Relaxed structures: Ca4PdO6

In Ca4PdO6, every Ca atom was replaced by Mg, Sr or Ba. Each began in the structure of Ca4PdO6, and the atoms and the lattice relaxed within its symmetry.

Ca4PdO6 (R-3c), relaxed in PBE (VASP):
{"group": "R-3c", "cell": {"a": 9.385, "c": 11.285}, "sites": [["Ca", "6a", 0, 0, 0.25], ["Ca", "18e", 0, 0.3656, 0.25], ["O", "36f", 0.0346, 0.1923, 0.3957], ["Pd", "6b", 0, 0, 0]]}

Mg4PdO6 (R-3c), unstable to distortion according to a learned potential, relaxed in r2SCAN (VASP):
{"group": "R-3c", "cell": {"a": 8.954, "c": 10.221}, "sites": [["Mg", "6a", 0, 0, 0.25], ["Mg", "18e", 0, 0.324, 0.25], ["O", "36f", 0.0666, 0.2027, 0.3883], ["Pd", "6b", 0, 0, 0]]}

Sr4PdO6 (R-3c), relaxed in PBE (VASP):
{"group": "R-3c", "cell": {"a": 9.83, "c": 12.003}, "sites": [["O", "36f", 0.0278, 0.1851, 0.4002], ["Pd", "6b", 0, 0, 0], ["Sr", "6a", 0, 0, 0.25], ["Sr", "18e", 0, 0.3702, 0.25]]}

Ba4PdO6 (R-3c), relaxed in PBE (VASP):
{"group": "R-3c", "cell": {"a": 10.306, "c": 12.751}, "sites": [["Ba", "6a", 0, 0, 0.25], ["Ba", "18e", 0, 0.3713, 0.75], ["O", "36f", 0.0225, 0.1775, 0.9052], ["Pd", "6b", 0, 0, 0]]}

Sr4PdO6 (R-3c), held on the lattice of Ca4PdO6, relaxed in PBE (VASP):
{"group": "R-3c", "cell": {"a": 9.385, "c": 11.285}, "sites": [["O", "36f", 0.0279, 0.1902, 0.3983], ["Pd", "6b", 0, 0, 0], ["Sr", "6a", 0, 0, 0.25], ["Sr", "18e", 0, 0.3683, 0.25]]}
